Relaxed structures: HfZr2N3

In HfZr2N3, every Hf atom was replaced by Ti or Nb. Each began in the structure of HfZr2N3, and the atoms and the lattice relaxed within its symmetry.

HfZr2N3 (P-3m1), relaxed in TPSS (VASP):
{"group": "P-3m1", "cell": {"a": 3.227, "c": 7.942}, "sites": [["Hf", "1b", 0, 0, 0.5], ["N", "1a", 0, 0, 0], ["N", "2d", "1/3", "2/3", 0.6598], ["Zr", "2d", "1/3", "2/3", 0.1663]]}

TiZr2N3 (P-3m1), relaxed in PBEsol (VASP):
{"group": "P-3m1", "cell": {"a": 3.149, "c": 7.68}, "sites": [["N", "1a", 0, 0, 0], ["N", "2d", "1/3", "2/3", 0.6521], ["Ti", "1b", 0, 0, 0.5], ["Zr", "2d", "1/3", "2/3", 0.1751]]}

TiZr2N3 (P-3m1), relaxed in TPSS (VASP):
{"group": "P-3m1", "cell": {"a": 3.176, "c": 7.74}, "sites": [["N", "1a", 0, 0, 0], ["N", "2d", "1/3", "2/3", 0.6527], ["Ti", "1b", 0, 0, 0.5], ["Zr", "2d", "1/3", "2/3", 0.1751]]}

NbZr2N3 (P-3m1), relaxed in PBEsol (VASP):
{"group": "P-3m1", "cell": {"a": 3.183, "c": 7.75}, "sites": [["N", "1a", 0, 0, 0], ["N", "2d", "1/3", "2/3", 0.6597], ["Nb", "1b", 0, 0, 0.5], ["Zr", "2d", "1/3", "2/3", 0.1725]]}

NbZr2N3 (P-3m1), relaxed in PBE (GPAW):
{"group": "P-3m1", "cell": {"a": 3.206, "c": 7.799}, "sites": [["N", "1a", 0, 0, 0], ["N", "2d", "1/3", "2/3", 0.6607], ["Nb", "1b", 0, 0, 0.5], ["Zr", "2d", "1/3", "2/3", 0.1726]]}

NbZr2N3 (P-3m1), relaxed in TPSS (VASP):
{"group": "P-3m1", "cell": {"a": 3.222, "c": 7.826}, "sites": [["N", "1a", 0, 0, 0], ["N", "2d", "1/3", "2/3", 0.6643], ["Nb", "1b", 0, 0, 0.5], ["Zr", "2d", "1/3", "2/3", 0.1724]]}

NbZr2N3 (P-3m1), held on the lattice of HfZr2N3, relaxed in PBEsol (VASP):
{"group": "P-3m1", "cell": {"a": 3.201, "c": 7.877}, "sites": [["N", "1a", 0, 0, 0], ["N", "2d", "1/3", "2/3", 0.6597], ["Nb", "1b", 0, 0, 0.5], ["Zr", "2d", "1/3", "2/3", 0.1724]]}

NbZr2N3 (P-3m1), held on the lattice of HfZr2N3, relaxed in TPSS (VASP):
{"group": "P-3m1", "cell": {"a": 3.227, "c": 7.942}, "sites": [["N", "1a", 0, 0, 0], ["N", "2d", "1/3", "2/3", 0.6645], ["Nb", "1b", 0, 0, 0.5], ["Zr", "2d", "1/3", "2/3", 0.1721]]}
